Relaxed structures from a DFT study of Mo on Si's site in SiC (F-43m)

They can include metastable forms and reference structures, such as a clean host or a free molecule. Learned potentials proposed many of the starting structures, and made any amorphous part.

A periodic cell (C36MoSi35, charge +2), relaxed in HSE06:
72
Lattice="0 -4.3567 8.7134 8.7134 0 4.3567 -4.3567 8.7134 0" pbc="T T T"
C 1.125 1.123 1.121
C -1.089 3.272 1.091
Si 2.218 -0.026 2.214
Si -0.026 2.215 2.215
Si -2.18 4.356 2.191
Si 0.001 6.524 2.178
C 1.092 -1.087 3.272
C -1.091 1.092 3.27
C 3.275 1.093 3.271
C 1.094 3.27 3.274
C -1.088 5.444 3.269
C 3.264 5.439 3.267
C 1.087 7.623 3.267
Si 2.144 6.5 4.329
Si 0.004 0.008 4.361
Si 4.355 0 4.362
Si 2.181 2.179 4.363
Si 6.499 2.217 4.386
Si -0.002 4.355 4.354
Si 4.351 4.353 4.361
Si -2.167 6.537 4.358
C 3.27 -1.089 5.445
C 1.09 1.091 5.444
C 5.442 1.093 5.446
C -1.088 3.26 5.44
C 3.267 3.27 5.447
C -3.268 5.445 5.441
C 1.09 5.443 5.449
C 5.445 5.441 5.449
C 3.241 7.596 5.477
Si 4.362 -2.172 6.528
Si 0.03 -2.14 6.498
Si 2.185 0.01 6.527
Si 0.005 2.176 6.534
Si 4.348 2.186 6.541
Si -2.145 4.385 6.5
Si 2.179 4.352 6.537
Si 6.5 0.032 6.569
Si 4.386 6.502 6.574
C 1.094 -1.085 7.62
C 5.44 -1.094 7.626
C -1.086 1.084 7.622
C 3.267 1.089 7.623
C -3.238 3.236 7.597
C 1.087 3.266 7.622
C 5.444 3.266 7.628
C -1.084 5.447 7.619
C 3.265 5.442 7.629
Mo 0.002 -4.35 8.714
Si 6.536 -2.178 8.713
Si 2.217 -2.142 8.682
Si 0.006 0.001 8.713
Si 4.352 0.003 8.708
Si -2.144 2.142 8.743
Si 2.171 2.171 8.703
Si 6.528 2.183 8.717
Si 0.005 4.353 8.707
Si 4.356 4.352 8.712
C 5.442 -3.265 9.798
C 3.275 -1.085 9.803
C 7.621 -1.083 9.797
C 1.089 1.086 9.802
C 5.448 1.087 9.803
C -1.085 3.265 9.802
C 3.264 3.262 9.799
Si 4.358 -2.177 10.89
Si 2.173 -0.005 10.885
Si 6.536 0.002 10.894
Si 4.325 2.141 10.858
Si 2.143 4.327 10.855
C 7.594 -3.236 11.95
C 5.441 -1.084 11.978

A periodic cell (C36MoSi35, charge +1, net moment 1 μB), relaxed in HSE06:
72
Lattice="0 -4.3567 8.7134 8.7134 0 4.3567 -4.3567 8.7134 0" pbc="T T T"
Mo 0.003 0.002 0.001
C -1.087 3.268 1.087
C 1.147 1.133 1.164
Si 2.218 -0.015 2.214
Si -0.01 2.21 2.208
Si -2.178 4.356 2.184
Si 2.176 4.356 2.179
Si 0.002 6.526 2.178
C 1.095 -1.091 3.272
C -1.091 1.096 3.269
C 3.284 1.092 3.284
C 1.096 3.277 3.281
C -1.088 5.444 3.266
C 3.268 5.444 3.271
C 1.088 7.62 3.269
Si 2.158 6.514 4.348
Si 0.004 0.008 4.353
Si 4.363 0 4.366
Si -2.18 2.184 4.357
Si 2.184 2.181 4.364
Si 6.514 2.202 4.368
Si 0.004 4.359 4.355
Si 4.354 4.357 4.361
Si -2.17 6.536 4.357
C 3.271 -1.09 5.447
C 1.092 1.088 5.443
C 5.446 1.093 5.449
C -1.078 3.264 5.43
C 3.269 3.271 5.449
C -3.266 5.448 5.439
C 5.446 5.445 5.447
C 1.088 5.446 5.454
C 3.217 7.587 5.522
Si 4.357 -2.173 6.535
Si 0.014 -2.147 6.501
Si 2.183 0.004 6.53
Si 0.005 2.177 6.529
Si 4.352 2.183 6.538
Si -2.148 4.373 6.499
Si 2.179 4.354 6.539
Si 6.503 0.019 6.57
Si 4.372 6.506 6.57
C 1.091 -1.089 7.621
C 5.43 -1.092 7.635
C -1.083 1.083 7.619
C 3.266 1.089 7.621
C -3.215 3.226 7.554
C 1.085 3.265 7.621
C 5.445 3.268 7.625
C -1.092 5.447 7.619
C 3.264 5.435 7.639
Si 2.2 -2.155 8.701
Si 6.53 -2.178 8.713
Si 0.005 -0.001 8.713
Si 4.348 0 8.712
Si -2.156 2.154 8.725
Si 2.173 2.173 8.705
Si -0.005 4.354 8.703
Si 4.357 4.35 8.717
C 5.428 -3.267 9.788
C 3.271 -1.083 9.808
C 7.621 -1.077 9.787
C 1.09 1.085 9.801
C 5.446 1.083 9.794
C -1.086 3.262 9.801
C 3.262 3.259 9.798
Si 4.357 -2.178 10.893
Si 6.535 0.003 10.888
Si 4.339 2.148 10.863
Si 2.143 4.339 10.856
C 7.571 -3.227 11.905
C 5.441 -1.081 11.978

A periodic cell (C36MoSi35, net moment 2 μB), relaxed in HSE06:
72
Lattice="0 -4.3567 8.7134 8.7134 0 4.3567 -4.3567 8.7134 0" pbc="T T T"
C -1.086 3.272 1.09
C 1.17 1.171 1.166
Si 2.204 0.005 2.199
Si 0.007 2.204 2.197
Si -2.179 4.357 2.182
Si 2.181 4.357 2.18
Si 0.001 6.531 2.179
C 1.093 -1.086 3.268
C -1.087 1.097 3.261
C 3.288 1.092 3.284
C 1.094 3.285 3.283
C -1.089 5.444 3.269
C 3.261 5.446 3.273
C 1.087 7.624 3.268
Si 0.001 0.011 4.346
Si 4.367 0.003 4.366
Si -2.178 2.179 4.354
Si 2.183 2.182 4.359
Si 6.516 2.204 4.355
Si 0.001 4.355 4.359
Si 4.349 4.366 4.36
Si -2.177 6.536 4.356
Si 2.156 6.518 4.361
C 3.27 -1.09 5.444
C 1.092 1.09 5.443
C -1.08 3.26 5.429
C 3.266 3.271 5.449
C -3.27 5.444 5.442
C 5.45 1.093 5.451
C 1.075 5.434 5.452
C 5.445 5.444 5.45
C 3.194 7.551 5.523
Si -0.001 -2.155 6.511
Si 4.356 -2.178 6.535
Si 2.182 0.001 6.531
Si 0.002 2.174 6.532
Si 4.356 2.182 6.537
Si -2.165 4.352 6.512
Si 2.175 4.354 6.54
Si 6.518 0 6.556
Si 4.357 6.516 6.561
C -3.193 3.188 7.55
C 1.097 -1.093 7.621
C 5.428 -1.094 7.633
C -1.074 1.072 7.623
C 3.267 1.089 7.622
C 1.085 3.263 7.624
C 5.445 3.267 7.627
C -1.095 5.443 7.615
C 3.265 5.428 7.642
Si 2.203 -2.159 8.713
Si 6.532 -2.178 8.712
Si 0.01 -0.008 8.71
Si 4.357 0.001 8.712
Si -2.157 2.155 8.715
Si 2.175 2.175 8.712
Si 4.353 4.347 8.723
Mo -4.351 4.354 8.715
Si -0.01 4.356 8.703
C 5.426 -3.268 9.785
C 3.281 -1.072 9.802
C 7.624 -1.071 9.781
C 1.09 1.085 9.803
C 5.448 1.079 9.787
C -1.087 3.265 9.802
C 3.264 3.259 9.807
Si 4.358 -2.172 10.891
Si 6.536 0.002 10.887
Si 4.355 2.153 10.874
Si 2.156 4.36 10.872
C 7.549 -3.19 11.905
C 5.43 -1.069 11.981

A periodic cell (C36MoSi35, charge -2, net moment 2 μB), relaxed in HSE06:
72
Lattice="0 -4.3567 8.7134 8.7134 0 4.3567 -4.3567 8.7134 0" pbc="T T T"
C -1.089 3.268 1.091
C 1.206 1.17 1.168
Si 2.21 0.004 2.19
Si 0.014 2.191 2.184
Si -2.179 4.358 2.182
Si -0.003 6.53 2.182
C 1.094 -1.086 3.264
C -1.086 1.095 3.258
C 3.286 1.094 3.291
C 1.092 3.284 3.277
C -1.091 5.442 3.271
C 3.256 5.451 3.27
C 1.072 7.622 3.268
Si 0 0.01 4.345
Si 4.361 0.004 4.37
Si -2.174 2.177 4.353
Si 2.182 2.184 4.358
Si 6.513 2.194 4.356
Si -0.001 4.353 4.356
Si 4.349 4.377 4.356
Si -2.181 6.534 4.357
Si 2.151 6.527 4.361
C 3.266 -1.093 5.45
C 1.091 1.09 5.44
C -1.081 3.261 5.428
C 3.265 3.276 5.447
C -3.27 5.441 5.446
C 1.072 5.43 5.447
C 5.438 1.095 5.453
C 5.447 5.445 5.451
C 3.162 7.548 5.517
Si -0.008 -2.174 6.528
Si 2.176 0.002 6.533
Si 6.52 0.004 6.54
Si -0.001 2.172 6.534
Si 4.351 2.182 6.537
Si -2.163 4.355 6.529
Si 2.175 4.36 6.538
Si 0.005 6.533 6.538
Si 4.352 6.527 6.546
C 1.097 -1.1 7.62
C 5.431 -1.085 7.635
C -1.064 1.064 7.626
C 3.264 1.089 7.622
C -3.158 3.177 7.551
C 1.089 3.261 7.621
C 5.444 3.266 7.628
C -1.082 5.445 7.615
C 3.268 5.433 7.639
Mo 0.012 -4.35 8.711
Si 2.206 -2.171 8.713
Si 6.53 -2.177 8.709
Si 0.014 -0.012 8.712
Si 4.358 0.009 8.713
Si -2.151 2.159 8.711
Si 2.174 2.172 8.713
Si -0.006 4.36 8.698
Si 4.352 4.351 8.723
C 5.429 -3.267 9.779
C 3.283 -1.065 9.803
C 7.625 -1.076 9.785
C 1.089 1.084 9.806
C 5.452 1.083 9.788
C -1.074 3.262 9.802
C 3.262 3.258 9.81
Si 4.358 -2.174 10.891
Si 2.183 0.003 10.893
Si 6.538 0.005 10.893
Si 4.364 2.161 10.887
Si 2.15 4.359 10.884
C 7.511 -3.194 11.907
C 5.432 -1.061 11.982

A periodic cell (C36MoSi35, charge -1, net moment 3 μB), relaxed in HSE06:
72
Lattice="0 -4.3567 8.7134 8.7134 0 4.3567 -4.3567 8.7134 0" pbc="T T T"
C -1.087 3.27 1.09
C 1.193 1.173 1.167
Si 2.207 0.007 2.193
Si 0.012 2.195 2.189
Si -2.179 4.357 2.183
Si -0.002 6.53 2.182
C 1.094 -1.087 3.265
C -1.085 1.096 3.258
C 3.289 1.095 3.286
C 1.092 3.286 3.28
C -1.09 5.443 3.272
C 3.258 5.451 3.272
C 1.081 7.622 3.268
Si 0.004 0.013 4.344
Si 4.365 0.005 4.366
Si -2.175 2.176 4.353
Si 2.183 2.183 4.356
Si 6.515 2.2 4.354
Si -0.001 4.353 4.359
Si 4.348 4.374 4.359
Si -2.181 6.533 4.358
Si 2.152 6.521 4.364
C 3.268 -1.091 5.444
C 1.096 1.091 5.442
C 5.445 1.094 5.45
C -1.082 3.26 5.429
C 3.266 3.272 5.449
C -3.272 5.441 5.444
C 1.07 5.43 5.451
C 5.446 5.444 5.452
C 3.174 7.545 5.523
Si -0.004 -2.164 6.52
Si 4.356 -2.179 6.536
Si 2.179 -0.001 6.532
Si 6.52 0.003 6.547
Si 0.001 2.172 6.531
Si 4.354 2.179 6.535
Si -2.166 4.353 6.523
Si 2.174 4.356 6.538
Si 4.352 6.52 6.554
C 1.096 -1.094 7.624
C 5.43 -1.091 7.632
C -1.069 1.069 7.623
C 3.265 1.088 7.622
C -3.172 3.18 7.551
C 1.087 3.26 7.623
C 5.444 3.265 7.626
C -1.086 5.442 7.614
C 3.265 5.429 7.643
Mo 0.003 -4.351 8.713
Si 2.206 -2.168 8.712
Si 6.531 -2.176 8.713
Si 0.011 -0.007 8.712
Si 4.359 0.003 8.712
Si -2.154 2.157 8.714
Si 2.176 2.172 8.714
Si 4.352 4.348 8.723
Si -0.009 4.357 8.701
C 5.427 -3.268 9.781
C 3.282 -1.068 9.802
C 7.628 -1.071 9.781
C 1.09 1.085 9.807
C 5.449 1.081 9.785
C -1.08 3.263 9.803
C 3.262 3.258 9.81
Si 4.361 -2.171 10.89
Si 2.184 0.003 10.894
Si 6.537 0.005 10.888
Si 4.362 2.157 10.882
Si 2.153 4.362 10.879
C 7.528 -3.187 11.903
C 5.431 -1.06 11.982

A periodic cell (C36MoSi35, charge +2), relaxed in DD-RSH-CAM:
72
Lattice="0 -4.3567 8.7134 8.7134 0 4.3567 -4.3567 8.7134 0" pbc="T T T"
C 1.123 1.122 1.119
C -1.089 3.272 1.091
Si 2.217 -0.027 2.213
Si -0.027 2.214 2.214
Si -2.18 4.356 2.192
Si 0.001 6.523 2.178
C 1.092 -1.087 3.272
C -1.092 1.092 3.271
C 3.275 1.093 3.271
C 1.094 3.27 3.274
C -1.088 5.444 3.269
C 3.264 5.438 3.267
C 1.087 7.623 3.267
Si 2.145 6.5 4.329
Si 0.004 0.008 4.362
Si 4.355 0 4.362
Si 2.181 2.179 4.363
Si 6.499 2.217 4.387
Si -0.002 4.355 4.354
Si 4.351 4.353 4.362
Si -2.167 6.537 4.358
C 3.27 -1.089 5.445
C 1.09 1.091 5.444
C 5.441 1.093 5.446
C -1.088 3.26 5.44
C 3.267 3.27 5.446
C -3.268 5.445 5.441
C 1.09 5.443 5.449
C 5.445 5.441 5.449
C 3.243 7.598 5.476
Si 4.362 -2.171 6.527
Si 0.031 -2.14 6.498
Si 2.185 0.01 6.527
Si 0.005 2.176 6.534
Si 4.348 2.186 6.541
Si -2.145 4.386 6.501
Si 2.18 4.352 6.537
Si 6.5 0.033 6.569
Si 4.387 6.502 6.573
C 1.094 -1.085 7.62
C 5.44 -1.095 7.627
C -1.086 1.085 7.623
C 3.267 1.089 7.623
C -3.24 3.237 7.599
C 1.087 3.267 7.621
C 5.443 3.266 7.628
C -1.083 5.447 7.619
C 3.265 5.442 7.629
Mo 0.002 -4.35 8.714
Si 6.536 -2.178 8.713
Si 2.216 -2.142 8.682
Si 0.006 0.001 8.713
Si 4.352 0.003 8.708
Si -2.145 2.142 8.744
Si 2.171 2.171 8.703
Si 6.528 2.183 8.718
Si 0.005 4.353 8.707
Si 4.356 4.352 8.712
C 5.442 -3.265 9.798
C 3.275 -1.085 9.803
C 7.62 -1.083 9.798
C 1.089 1.086 9.801
C 5.447 1.087 9.804
C -1.084 3.265 9.802
C 3.264 3.262 9.798
Si 4.358 -2.178 10.89
Si 2.173 -0.006 10.885
Si 6.536 0.002 10.894
Si 4.324 2.141 10.858
Si 2.144 4.327 10.855
C 7.596 -3.237 11.951
C 5.441 -1.084 11.978

A periodic cell (C36MoSi35, charge +1, net moment 1 μB), relaxed in DD-RSH-CAM:
72
Lattice="0 -4.3567 8.7134 8.7134 0 4.3567 -4.3567 8.7134 0" pbc="T T T"
C -1.087 3.268 1.087
C 1.15 1.13 1.162
Si 2.218 -0.016 2.214
Si -0.01 2.209 2.207
Si -2.178 4.356 2.184
Si 2.176 4.356 2.179
Si 0.002 6.526 2.178
C 1.095 -1.091 3.272
C -1.09 1.096 3.27
C 3.285 1.091 3.284
C 1.097 3.276 3.28
C -1.088 5.444 3.267
C 3.268 5.444 3.271
C 1.088 7.619 3.268
Si 2.157 6.514 4.347
Si 0.004 0.008 4.354
Si 4.363 0 4.366
Si -2.18 2.184 4.357
Si 2.184 2.18 4.364
Si 6.513 2.202 4.369
Si 0.004 4.359 4.354
Si 4.354 4.358 4.361
Si -2.17 6.536 4.357
C 3.27 -1.09 5.446
C 1.092 1.088 5.443
C 5.445 1.094 5.449
C -1.077 3.263 5.429
C 3.268 3.272 5.449
C -3.267 5.448 5.439
C 5.446 5.445 5.447
C 1.087 5.445 5.454
C 3.215 7.59 5.52
Si 4.357 -2.173 6.535
Si 0.014 -2.148 6.503
Si 2.183 0.004 6.53
Si 0.006 2.177 6.529
Si 4.352 2.184 6.539
Si -2.148 4.373 6.498
Si 2.179 4.354 6.539
Si 6.502 0.02 6.57
Si 4.372 6.507 6.568
C 1.09 -1.09 7.622
C 5.429 -1.091 7.635
C -1.082 1.082 7.619
C 3.265 1.089 7.621
C -3.213 3.229 7.556
C 1.085 3.265 7.621
C 5.444 3.267 7.625
C -1.092 5.447 7.619
C 3.263 5.436 7.638
Mo 0.003 -4.354 8.714
Si 2.201 -2.154 8.7
Si 6.529 -2.178 8.713
Si 0.005 -0.001 8.713
Si 4.348 0.001 8.713
Si -2.155 2.153 8.726
Si 2.173 2.173 8.705
Si -0.005 4.354 8.703
Si 4.357 4.351 8.716
C 5.428 -3.267 9.788
C 3.272 -1.082 9.808
C 7.62 -1.078 9.788
C 1.09 1.085 9.801
C 5.447 1.085 9.795
C -1.086 3.262 9.801
C 3.262 3.259 9.798
Si 4.357 -2.178 10.893
Si 6.535 0.003 10.888
Si 4.34 2.149 10.864
Si 2.142 4.339 10.856
C 7.568 -3.229 11.907
C 5.441 -1.081 11.978

A periodic cell (C36MoSi35, net moment 2 μB), relaxed in DD-RSH-CAM:
72
Lattice="0 -4.3567 8.7134 8.7134 0 4.3567 -4.3567 8.7134 0" pbc="T T T"
C -1.086 3.271 1.089
C 1.17 1.17 1.166
Si 2.204 0.005 2.199
Si 0.008 2.203 2.197
Si -2.179 4.357 2.182
Si 2.181 4.357 2.18
Si 0.001 6.531 2.179
C 1.093 -1.086 3.268
C -1.087 1.097 3.261
C 3.288 1.092 3.285
C 1.094 3.285 3.283
C -1.089 5.444 3.269
C 3.261 5.446 3.273
C 1.087 7.624 3.268
Si 0.001 0.011 4.346
Si 4.367 0.003 4.366
Si -2.178 2.179 4.354
Si 2.183 2.182 4.359
Si 6.516 2.204 4.355
Si 0.001 4.355 4.359
Si 4.349 4.366 4.36
Si -2.177 6.536 4.356
Si 2.156 6.518 4.362
C 3.27 -1.09 5.444
C 1.092 1.09 5.443
C -1.08 3.26 5.428
C 3.267 3.27 5.449
C -3.27 5.444 5.442
C 5.445 5.444 5.45
C 5.451 1.092 5.451
C 1.075 5.434 5.451
C 3.196 7.552 5.522
Si -0.001 -2.155 6.511
Si 4.356 -2.178 6.535
Si 2.182 0.001 6.531
Si 0.001 2.174 6.532
Si 4.356 2.181 6.537
Si -2.165 4.352 6.512
Si 2.176 4.354 6.54
Si 6.519 0 6.556
Si 4.357 6.516 6.561
C 1.097 -1.093 7.621
C 5.428 -1.094 7.633
C -1.074 1.072 7.623
C 3.267 1.089 7.622
C -3.194 3.189 7.551
C 1.085 3.263 7.624
C 5.445 3.267 7.627
C -1.095 5.443 7.614
C 3.266 5.428 7.642
Si 2.203 -2.16 8.714
Si 6.532 -2.177 8.712
Si 0.01 -0.008 8.71
Si 4.357 0.001 8.712
Si -2.158 2.156 8.714
Si 2.176 2.175 8.712
Si 4.353 4.347 8.722
Mo -4.351 4.356 8.714
Si -0.01 4.356 8.703
C 5.426 -3.268 9.785
C 3.282 -1.072 9.802
C 7.624 -1.071 9.782
C 1.09 1.085 9.803
C 5.448 1.079 9.787
C -1.087 3.265 9.802
C 3.264 3.258 9.807
Si 4.358 -2.172 10.891
Si 6.535 0.002 10.888
Si 4.356 2.153 10.875
Si 2.157 4.36 10.872
C 7.55 -3.19 11.905
C 5.43 -1.069 11.981

A periodic cell (C36MoSi35, charge -2, net moment 2 μB), relaxed in DD-RSH-CAM:
72
Lattice="0 -4.3567 8.7134 8.7134 0 4.3567 -4.3567 8.7134 0" pbc="T T T"
C -1.088 3.267 1.09
C 1.203 1.169 1.167
Si 2.21 0.005 2.191
Si 0.014 2.192 2.186
Si -2.179 4.358 2.182
Si -0.003 6.531 2.182
C 1.094 -1.086 3.264
C -1.085 1.095 3.257
C 3.286 1.094 3.291
C 1.093 3.284 3.278
C -1.091 5.442 3.271
C 3.257 5.451 3.271
C 1.073 7.622 3.269
Si 0 0.01 4.346
Si 4.36 0.004 4.37
Si -2.174 2.176 4.353
Si 2.182 2.183 4.358
Si 6.513 2.195 4.355
Si -0.001 4.353 4.357
Si 4.349 4.376 4.356
Si -2.181 6.534 4.357
Si 2.151 6.526 4.361
C 3.266 -1.094 5.45
C 1.091 1.09 5.441
C -1.081 3.261 5.428
C 3.266 3.275 5.447
C -3.271 5.441 5.446
C 1.072 5.43 5.447
C 5.439 1.094 5.452
C 5.447 5.446 5.45
C 3.165 7.549 5.516
Si -0.008 -2.172 6.526
Si 2.176 0.002 6.534
Si 6.52 0.003 6.54
Si 0 2.172 6.534
Si 4.352 2.18 6.536
Si -2.163 4.355 6.528
Si 2.175 4.359 6.538
Si 0.004 6.532 6.538
Si 4.352 6.526 6.547
C 1.097 -1.1 7.621
C 5.43 -1.086 7.634
C -1.064 1.065 7.626
C 3.264 1.089 7.622
C -3.162 3.18 7.553
C 1.089 3.261 7.621
C 5.444 3.265 7.627
C -1.083 5.445 7.615
C 3.268 5.432 7.638
Mo 0.01 -4.347 8.712
Si 2.206 -2.171 8.714
Si 6.529 -2.177 8.709
Si 0.014 -0.01 8.712
Si 4.358 0.009 8.713
Si -2.151 2.159 8.711
Si 2.175 2.172 8.713
Si -0.006 4.36 8.698
Si 4.352 4.351 8.721
C 5.429 -3.267 9.78
C 3.283 -1.065 9.803
C 7.624 -1.076 9.785
C 1.089 1.085 9.806
C 5.451 1.083 9.788
C -1.075 3.262 9.801
C 3.263 3.258 9.809
Si 4.358 -2.174 10.891
Si 2.183 0.004 10.893
Si 6.538 0.006 10.893
Si 4.364 2.161 10.887
Si 2.15 4.358 10.883
C 7.514 -3.195 11.907
C 5.433 -1.061 11.982

A periodic cell (C36MoSi35, charge -1, net moment 3 μB), relaxed in DD-RSH-CAM:
72
Lattice="0 -4.3567 8.7134 8.7134 0 4.3567 -4.3567 8.7134 0" pbc="T T T"
C -1.087 3.27 1.09
C 1.191 1.172 1.166
Si 2.206 0.007 2.193
Si 0.012 2.196 2.19
Si -2.179 4.358 2.182
Si -0.002 6.531 2.182
C 1.094 -1.087 3.265
C -1.085 1.095 3.258
C 3.289 1.094 3.286
C 1.093 3.287 3.28
C -1.09 5.443 3.271
C 3.258 5.451 3.273
C 1.082 7.623 3.268
Si 0.003 0.013 4.345
Si 4.364 0.005 4.366
Si -2.175 2.176 4.353
Si 2.183 2.183 4.357
Si 6.515 2.2 4.354
Si -0.002 4.353 4.359
Si 4.348 4.373 4.359
Si -2.181 6.533 4.358
Si 2.152 6.521 4.364
C 3.268 -1.091 5.444
C 1.095 1.091 5.442
C 5.446 1.093 5.449
C -1.082 3.259 5.429
C 3.267 3.272 5.449
C -3.273 5.441 5.444
C 1.07 5.431 5.45
C 5.446 5.444 5.452
C 3.176 7.546 5.521
Si -0.003 -2.163 6.519
Si 4.355 -2.18 6.536
Si 2.179 -0.001 6.532
Si 6.52 0.002 6.547
Si 0.002 2.172 6.531
Si 4.355 2.178 6.535
Si -2.166 4.352 6.522
Si 2.175 4.356 6.538
Si 4.352 6.519 6.554
C 1.095 -1.095 7.624
C 5.429 -1.091 7.632
C -1.069 1.07 7.624
C 3.265 1.087 7.622
C -3.175 3.182 7.553
C 1.088 3.26 7.623
C 5.444 3.264 7.626
C -1.088 5.441 7.615
C 3.265 5.428 7.642
Mo 0.003 -4.349 8.713
Si 2.206 -2.167 8.713
Si 6.531 -2.176 8.713
Si 0.011 -0.005 8.712
Si 4.359 0.003 8.711
Si -2.155 2.157 8.713
Si 2.177 2.172 8.713
Si 4.352 4.348 8.722
Si -0.008 4.357 8.701
C 5.427 -3.268 9.781
C 3.282 -1.068 9.802
C 7.627 -1.071 9.781
C 1.091 1.086 9.807
C 5.449 1.081 9.785
C -1.081 3.263 9.803
C 3.263 3.258 9.81
Si 4.361 -2.171 10.89
Si 2.184 0.003 10.894
Si 6.537 0.006 10.888
Si 4.362 2.157 10.882
Si 2.154 4.362 10.878
C 7.53 -3.188 11.904
C 5.432 -1.06 11.982
